Relaxed structures: NiZn

A uniaxial stress strained NiZn along [001]. Positive strain is tensile. The atoms and the rest of the lattice relaxed, so that the only stress is the imposed one.

NiZn (Pm-3m), -1.2% uniaxial strain along [001], relaxed in PBE (Quantum ESPRESSO) (doubtful):
{"group": "P4/mmm", "cell": {"a": 2.906, "c": 2.852}, "sites": [["Ni", "1a", 0, 0, 0], ["Zn", "1d", 0.5, 0.5, 0.5]]}

NiZn (Pm-3m), -1.2% uniaxial strain along [001], relaxed in PBEsol (GPAW):
{"group": "P4/mmm", "cell": {"a": 2.86, "c": 2.809}, "sites": [["Ni", "1a", 0, 0, 0], ["Zn", "1d", 0.5, 0.5, 0.5]]}

NiZn (Pm-3m), -1.2% uniaxial strain along [001], relaxed in r2SCAN (our DFT code):
{"group": "P4/mmm", "cell": {"a": 2.866, "c": 2.815}, "sites": [["Ni", "1a", 0, 0, 0], ["Zn", "1d", 0.5, 0.5, 0.5]]}

NiZn (Pm-3m), -2.4% uniaxial strain along [001], relaxed in PBE (Quantum ESPRESSO) (doubtful):
{"group": "P4/mmm", "cell": {"a": 2.923, "c": 2.817}, "sites": [["Ni", "1a", 0, 0, 0], ["Zn", "1d", 0.5, 0.5, 0.5]]}

NiZn (Pm-3m), -2.4% uniaxial strain along [001], relaxed in PBEsol (GPAW):
{"group": "P4/mmm", "cell": {"a": 2.879, "c": 2.775}, "sites": [["Ni", "1a", 0, 0, 0], ["Zn", "1d", 0.5, 0.5, 0.5]]}

NiZn (Pm-3m), -2.4% uniaxial strain along [001], relaxed in r2SCAN (our DFT code):
{"group": "P4/mmm", "cell": {"a": 2.885, "c": 2.781}, "sites": [["Ni", "1a", 0, 0, 0], ["Zn", "1d", 0.5, 0.5, 0.5]]}

NiZn (Pm-3m), -3.6% uniaxial strain along [001], relaxed in PBE (Quantum ESPRESSO) (doubtful):
{"group": "P4/mmm", "cell": {"a": 2.94, "c": 2.783}, "sites": [["Ni", "1a", 0, 0, 0], ["Zn", "1d", 0.5, 0.5, 0.5]]}

NiZn (Pm-3m), -3.6% uniaxial strain along [001], relaxed in PBEsol (GPAW):
{"group": "P4/mmm", "cell": {"a": 2.896, "c": 2.741}, "sites": [["Ni", "1a", 0, 0, 0], ["Zn", "1d", 0.5, 0.5, 0.5]]}

NiZn (Pm-3m), -3.6% uniaxial strain along [001], relaxed in r2SCAN (our DFT code):
{"group": "P4/mmm", "cell": {"a": 2.901, "c": 2.746}, "sites": [["Ni", "1a", 0, 0, 0], ["Zn", "1d", 0.5, 0.5, 0.5]]}

NiZn (Pm-3m), -3.6% uniaxial strain along [001], other dimensions held, relaxed in PBE (Quantum ESPRESSO) (doubtful):
{"group": "P4/mmm", "cell": {"a": 2.887, "c": 2.783}, "sites": [["Ni", "1a", 0, 0, 0], ["Zn", "1d", 0.5, 0.5, 0.5]]}

NiZn (Pm-3m), -3.6% uniaxial strain along [001], other dimensions held, relaxed in PBEsol (GPAW):
{"group": "P4/mmm", "cell": {"a": 2.843, "c": 2.741}, "sites": [["Ni", "1a", 0, 0, 0], ["Zn", "1d", 0.5, 0.5, 0.5]]}

NiZn (Pm-3m), -3.6% uniaxial strain along [001], other dimensions held, relaxed in r2SCAN (our DFT code):
{"group": "P4/mmm", "cell": {"a": 2.849, "c": 2.746}, "sites": [["Ni", "1a", 0, 0, 0], ["Zn", "1d", 0.5, 0.5, 0.5]]}
